Relaxed structures: VMnFeMg

The Mg and V atoms of VMnFeMg were arranged in different patterns on the sites that they share. All patterns used one cell of 16 atoms with 8 of these sites, and the atoms and the lattice relaxed.

VMnFeMg (F-43m), spin-polarized, relaxed in r2SCAN (doubtful):
{"group": "F-43m", "cell": {"a": 6.198}, "sites": [["Fe", "4d", 0.25, 0.25, 0.75], ["Mg", "4b", 0, 0, 0.5], ["Mn", "4c", 0.25, 0.25, 0.25], ["V", "4a", 0, 0, 0]]}

VMnFeMg (F-43m), spin-polarized, relaxed in r2SCAN+rVV10 (doubtful):
{"group": "F-43m", "cell": {"a": 6.171}, "sites": [["Fe", "4d", 0.25, 0.25, 0.75], ["Mg", "4b", 0, 0, 0.5], ["Mn", "4c", 0.25, 0.25, 0.25], ["V", "4a", 0, 0, 0]]}

VMnFeMg (P42/mmc), spin-polarized, relaxed in r2SCAN (doubtful):
{"group": "P4_2/mmc", "cell": {"a": 4.399, "c": 6.158}, "sites": [["Fe", "2d", 0, 0.5, 0.5], ["Mg", "2e", 0, 0, 0.25], ["Mn", "2c", 0, 0.5, 0], ["V", "2f", 0.5, 0.5, 0.25]]}

VMnFeMg (P42/mmc), spin-polarized, relaxed in PBEsol (doubtful):
{"group": "P4_2/mmc", "cell": {"a": 4.096, "c": 5.996}, "sites": [["Fe", "2d", 0, 0.5, 0.5], ["Mg", "2e", 0, 0, 0.25], ["Mn", "2c", 0, 0.5, 0], ["V", "2f", 0.5, 0.5, 0.25]]}

VMnFeMg (P42/mmc), spin-polarized, relaxed in r2SCAN+rVV10 (doubtful):
{"group": "P4_2/mmc", "cell": {"a": 4.377, "c": 6.135}, "sites": [["Fe", "2d", 0, 0.5, 0.5], ["Mg", "2e", 0, 0, 0.25], ["Mn", "2c", 0, 0.5, 0], ["V", "2f", 0.5, 0.5, 0.25]]}

VMnFeMg (P-43m), spin-polarized, relaxed in PBEsol (doubtful):
{"group": "P-43m", "cell": {"a": 5.883}, "sites": [["Fe", "4e", 0.2292, 0.2292, 0.2292], ["Mg", "1b", 0.5, 0.5, 0.5], ["Mg", "3c", 0, 0.5, 0.5], ["Mn", "4e", 0.2313, 0.2313, 0.7687], ["V", "1a", 0, 0, 0], ["V", "3d", 0, 0, 0.5]]}

VMnFeMg (P-43m), spin-polarized, relaxed in r2SCAN+rVV10 (doubtful):
{"group": "P-43m", "cell": {"a": 6.183}, "sites": [["Fe", "4e", 0.227, 0.227, 0.227], ["Mg", "1b", 0.5, 0.5, 0.5], ["Mg", "3c", 0, 0.5, 0.5], ["Mn", "4e", 0.2336, 0.2336, 0.7664], ["V", "1a", 0, 0, 0], ["V", "3d", 0, 0, 0.5]]}

VMnFeMg (P4/nmm), spin-polarized, relaxed in r2SCAN (doubtful):
{"group": "P4/nmm", "origin": 2, "cell": {"a": 4.33, "c": 6.422}, "sites": [["Fe", "2c", 0.25, 0.25, 0.7951], ["Mg", "2b", 0.25, 0.75, 0.5], ["Mn", "2c", 0.25, 0.25, 0.2201], ["V", "2a", 0.25, 0.75, 0]]}

VMnFeMg (P4/nmm), spin-polarized, relaxed in PBEsol (doubtful):
{"group": "P4/nmm", "origin": 2, "cell": {"a": 4.107, "c": 6.082}, "sites": [["Fe", "2c", 0.25, 0.25, 0.7909], ["Mg", "2b", 0.25, 0.75, 0.5], ["Mn", "2c", 0.25, 0.25, 0.2136], ["V", "2a", 0.25, 0.75, 0]]}

VMnFeMg (P4/nmm), spin-polarized, relaxed in r2SCAN+rVV10 (doubtful):
{"group": "P4/nmm", "origin": 2, "cell": {"a": 4.312, "c": 6.396}, "sites": [["Fe", "2c", 0.25, 0.25, 0.7946], ["Mg", "2b", 0.25, 0.75, 0.5], ["Mn", "2c", 0.25, 0.25, 0.2204], ["V", "2a", 0.25, 0.75, 0]]}
